Relaxed structures: K3ClI2

In K3ClI2, one I atom in 8 was replaced by S or Te. All runs used one cell of 24 atoms, in which the atoms and the lattice relaxed.

K3ClI2 (P-3m1), relaxed in PBEsol:
{"group": "P-3m1", "cell": {"a": 4.752, "c": 11.786}, "sites": [["Cl", "1b", 0, 0, 0.5], ["I", "2d", "1/3", "2/3", 0.1794], ["K", "1a", 0, 0, 0], ["K", "2d", "1/3", "2/3", 0.6413]]}

K3ClI2 (P-3m1), relaxed in r2SCAN+D3(BJ):
{"group": "P-3m1", "cell": {"a": 4.77, "c": 11.726}, "sites": [["Cl", "1a", 0, 0, 0], ["I", "2d", "1/3", "2/3", 0.3197], ["K", "1b", 0, 0, 0.5], ["K", "2d", "1/3", "2/3", 0.8601]]}

S substituting for I in K3ClI2 (P-3m1), 1 in 8, spin-polarized, relaxed in r2SCAN:
{"group": "P3m1", "cell": {"a": 9.506, "c": 11.92}, "sites": [["Cl", "1b", "1/3", "2/3", 0.6627], ["Cl", "3d", 0.3328, 0.1664, 0.666], ["I", "1c", "2/3", "1/3", 0.9933], ["I", "3d", 0.1665, 0.3331, 0.9871], ["I", "3d", 0.5001, 0.0001, 0.3465], ["K", "1a", 0, 0, 0.808], ["K", "1b", "1/3", "2/3", 0.1654], ["K", "1c", "2/3", "1/3", 0.5271], ["K", "3d", 0.0001, 0.5, 0.8072], ["K", "3d", 0.1603, 0.3205, 0.5208], ["K", "3d", 0.3201, 0.16, 0.1716], ["S", "1a", 0, 0, 0.3458]]}

S substituting for I in K3ClI2 (P-3m1), 1 in 8, spin-polarized, relaxed in PBEsol:
{"group": "P3m1", "cell": {"a": 9.37, "c": 11.855}, "sites": [["Cl", "1b", "1/3", "2/3", 0.6624], ["Cl", "3d", 0.333, 0.1665, 0.6661], ["I", "1c", "2/3", "1/3", 0.9938], ["I", "3d", 0.1665, 0.3331, 0.9876], ["I", "3d", 0.5001, 0.0002, 0.346], ["K", "1a", 0, 0, 0.8085], ["K", "1b", "1/3", "2/3", 0.1652], ["K", "1c", "2/3", "1/3", 0.527], ["K", "3d", 0.0004, 0.5002, 0.8077], ["K", "3d", 0.1596, 0.3193, 0.5199], ["K", "3d", 0.319, 0.1595, 0.1719], ["S", "1a", 0, 0, 0.3453]]}

S substituting for I in K3ClI2 (P-3m1), 1 in 8, spin-polarized, relaxed in r2SCAN+D3(BJ):
{"group": "P3m1", "cell": {"a": 9.411, "c": 11.797}, "sites": [["Cl", "1b", "1/3", "2/3", 0.662], ["Cl", "3d", 0.333, 0.1665, 0.6661], ["I", "1c", "2/3", "1/3", 0.9933], ["I", "3d", 0.1665, 0.3331, 0.9868], ["I", "3d", 0.5001, 0.0001, 0.3467], ["K", "1a", 0, 0, 0.8073], ["K", "1b", "1/3", "2/3", 0.1654], ["K", "1c", "2/3", "1/3", 0.5277], ["K", "3d", 0.0002, 0.5001, 0.8066], ["K", "3d", 0.1601, 0.3202, 0.5212], ["K", "3d", 0.3195, 0.1597, 0.1719], ["S", "1a", 0, 0, 0.3465]]}

Te substituting for I in K3ClI2 (P-3m1), 1 in 8, spin-polarized, relaxed in r2SCAN:
{"group": "P3m1", "cell": {"a": 9.555, "c": 12.066}, "sites": [["Cl", "1b", "1/3", "2/3", 0.6677], ["Cl", "3d", 0.3355, 0.1677, 0.6682], ["I", "1c", "2/3", "1/3", 0.9862], ["I", "3d", 0.0001, 0.5001, 0.3462], ["I", "3d", 0.1673, 0.3346, 0.9854], ["K", "1a", 0, 0, 0.8074], ["K", "1b", "1/3", "2/3", 0.1661], ["K", "1c", "2/3", "1/3", 0.5258], ["K", "3d", 0.1669, 0.3338, 0.5294], ["K", "3d", 0.3334, 0.1667, 0.163], ["K", "3d", 0.5003, 0.0005, 0.8078], ["Te", "1a", 0, 0, 0.3467]]}

Te substituting for I in K3ClI2 (P-3m1), 1 in 8, spin-polarized, relaxed in PBEsol:
{"group": "P3m1", "cell": {"a": 9.407, "c": 12.025}, "sites": [["Cl", "1b", "1/3", "2/3", 0.6675], ["Cl", "3d", 0.3355, 0.1678, 0.6684], ["I", "1c", "2/3", "1/3", 0.987], ["I", "3d", 0.0003, 0.5001, 0.3457], ["I", "3d", 0.1673, 0.3346, 0.9858], ["K", "1a", 0, 0, 0.8081], ["K", "1b", "1/3", "2/3", 0.1659], ["K", "1c", "2/3", "1/3", 0.5253], ["K", "3d", 0.1666, 0.3331, 0.5288], ["K", "3d", 0.3328, 0.1664, 0.163], ["K", "3d", 0.5003, 0.0005, 0.8085], ["Te", "1a", 0, 0, 0.346]]}

Te substituting for I in K3ClI2 (P-3m1), 1 in 8, spin-polarized, relaxed in r2SCAN+D3(BJ):
{"group": "P3m1", "cell": {"a": 9.458, "c": 11.948}, "sites": [["Cl", "1b", "1/3", "2/3", 0.6678], ["Cl", "3d", 0.3356, 0.1678, 0.6681], ["I", "1c", "2/3", "1/3", 0.9861], ["I", "3d", 0.0003, 0.5002, 0.3465], ["I", "3d", 0.1671, 0.3343, 0.9851], ["K", "1a", 0, 0, 0.8064], ["K", "1b", "1/3", "2/3", 0.1658], ["K", "1c", "2/3", "1/3", 0.5262], ["K", "3d", 0.1669, 0.3339, 0.53], ["K", "3d", 0.3334, 0.1667, 0.1632], ["K", "3d", 0.5003, 0.0006, 0.8073], ["Te", "1a", 0, 0, 0.3471]]}
